Relaxed structures: Cd2ZnS2Te

In Cd2ZnS2Te, every Zn atom was replaced by Mg or Hg. Each began in the structure of Cd2ZnS2Te, and the atoms and the lattice relaxed within its symmetry.

Cd2ZnS2Te (Imm2), relaxed in r2SCAN (our DFT code):
{"group": "Imm2", "cell": {"a": 4.171, "b": 4.243, "c": 17.846}, "sites": [["Cd", "2a", 0, 0, 0.3237], ["Cd", "2a", 0, 0, 0.6611], ["S", "2b", 0, 0.5, 0.2435], ["S", "2b", 0, 0.5, 0.5811], ["Te", "2b", 0, 0.5, 0.9274], ["Zn", "2a", 0, 0, 0.0132]]}

Cd2ZnS2Te (Imm2), relaxed in PBEsol (our DFT code):
{"group": "Imm2", "cell": {"a": 4.134, "b": 4.203, "c": 17.703}, "sites": [["Cd", "2b", 0, 0.5, 0.3235], ["Cd", "2b", 0, 0.5, 0.6613], ["S", "2a", 0, 0, 0.2436], ["S", "2a", 0, 0, 0.5812], ["Te", "2a", 0, 0, 0.9271], ["Zn", "2b", 0, 0.5, 0.0133]]}

Cd2ZnS2Te (Imm2), relaxed in vdW-DF2 (VASP):
{"group": "Imm2", "cell": {"a": 4.328, "b": 4.386, "c": 18.506}, "sites": [["Cd", "2a", 0, 0, 0.3238], ["Cd", "2a", 0, 0, 0.6616], ["S", "2b", 0, 0.5, 0.2434], ["S", "2b", 0, 0.5, 0.5815], ["Te", "2b", 0, 0.5, 0.9268], ["Zn", "2a", 0, 0, 0.0128]]}

Cd2ZnS2Te (Imm2), relaxed in LDA (SIESTA):
{"group": "Imm2", "cell": {"a": 4.072, "b": 4.155, "c": 17.418}, "sites": [["Cd", "2a", 0, 0, 0.3225], ["Cd", "2a", 0, 0, 0.661], ["S", "2b", 0, 0.5, 0.2433], ["S", "2b", 0, 0.5, 0.5813], ["Te", "2b", 0, 0.5, 0.9273], ["Zn", "2a", 0, 0, 0.0146]]}

Cd2MgS2Te (Imm2), relaxed in PBEsol (our DFT code):
{"group": "Imm2", "cell": {"a": 4.267, "b": 4.273, "c": 17.793}, "sites": [["Cd", "2b", 0, 0.5, 0.3348], ["Cd", "2b", 0, 0.5, 0.6793], ["Mg", "2b", 0, 0.5, 0.9838], ["S", "2a", 0, 0, 0.258], ["S", "2a", 0, 0, 0.9133], ["Te", "2a", 0, 0, 0.5809]]}

Cd2MgS2Te (Imm2), relaxed in vdW-DF2 (VASP):
{"group": "Imm2", "cell": {"a": 4.397, "b": 4.439, "c": 18.5}, "sites": [["Cd", "2b", 0, 0.5, 0.3226], ["Cd", "2b", 0, 0.5, 0.6635], ["Mg", "2b", 0, 0.5, 0.0157], ["S", "2a", 0, 0, 0.2422], ["S", "2a", 0, 0, 0.5831], ["Te", "2a", 0, 0, 0.9228]]}

Cd2MgS2Te (Imm2), relaxed in HSE06 (our DFT code):
{"group": "Imm2", "cell": {"a": 4.294, "b": 4.304, "c": 17.994}, "sites": [["Cd", "2b", 0, 0.5, 0.3214], ["Cd", "2b", 0, 0.5, 0.6647], ["Mg", "2b", 0, 0.5, 0.0158], ["S", "2a", 0, 0, 0.2422], ["S", "2a", 0, 0, 0.5858], ["Te", "2a", 0, 0, 0.9202]]}

Cd2MgS2Te (Imm2), relaxed in LDA (SIESTA):
{"group": "Imm2", "cell": {"a": 4.218, "b": 4.246, "c": 17.482}, "sites": [["Cd", "2b", 0, 0.5, 0.334], ["Cd", "2b", 0, 0.5, 0.6799], ["Mg", "2b", 0, 0.5, 0.9838], ["S", "2a", 0, 0, 0.2581], ["S", "2a", 0, 0, 0.9124], ["Te", "2a", 0, 0, 0.5818]]}

Cd2HgS2Te (Imm2), relaxed in PBEsol (our DFT code):
{"group": "Imm2", "cell": {"a": 4.3, "b": 4.303, "c": 18.013}, "sites": [["Cd", "2b", 0, 0.5, 0.3187], ["Cd", "2b", 0, 0.5, 0.667], ["Hg", "2b", 0, 0.5, 0.0134], ["S", "2a", 0, 0, 0.2428], ["S", "2a", 0, 0, 0.592], ["Te", "2a", 0, 0, 0.9161]]}

Cd2HgS2Te (Imm2), relaxed in vdW-DF2 (VASP):
{"group": "Imm2", "cell": {"a": 4.497, "b": 4.513, "c": 18.959}, "sites": [["Cd", "2b", 0, 0.5, 0.3325], ["Cd", "2b", 0, 0.5, 0.6816], ["Hg", "2b", 0, 0.5, 0.987], ["S", "2a", 0, 0, 0.2573], ["S", "2a", 0, 0, 0.9063], ["Te", "2a", 0, 0, 0.5853]]}

Cd2HgS2Te (Imm2), relaxed in HSE06 (our DFT code):
{"group": "Imm2", "cell": {"a": 4.336, "b": 4.346, "c": 18.216}, "sites": [["Cd", "2b", 0, 0.5, 0.3192], ["Cd", "2b", 0, 0.5, "2/3"], ["Hg", "2b", 0, 0.5, 0.0127], ["S", "2a", 0, 0, 0.2431], ["S", "2a", 0, 0, 0.5917], ["Te", "2a", 0, 0, 0.9166]]}

Cd2HgS2Te (Imm2), relaxed in LDA (SIESTA):
{"group": "Imm2", "cell": {"a": 4.259, "b": 4.27, "c": 17.459}, "sites": [["Cd", "2b", 0, 0.5, 0.3173], ["Cd", "2b", 0, 0.5, 0.6672], ["Hg", "2b", 0, 0.5, 0.0147], ["S", "2a", 0, 0, 0.2422], ["S", "2a", 0, 0, 0.5922], ["Te", "2a", 0, 0, 0.9163]]}
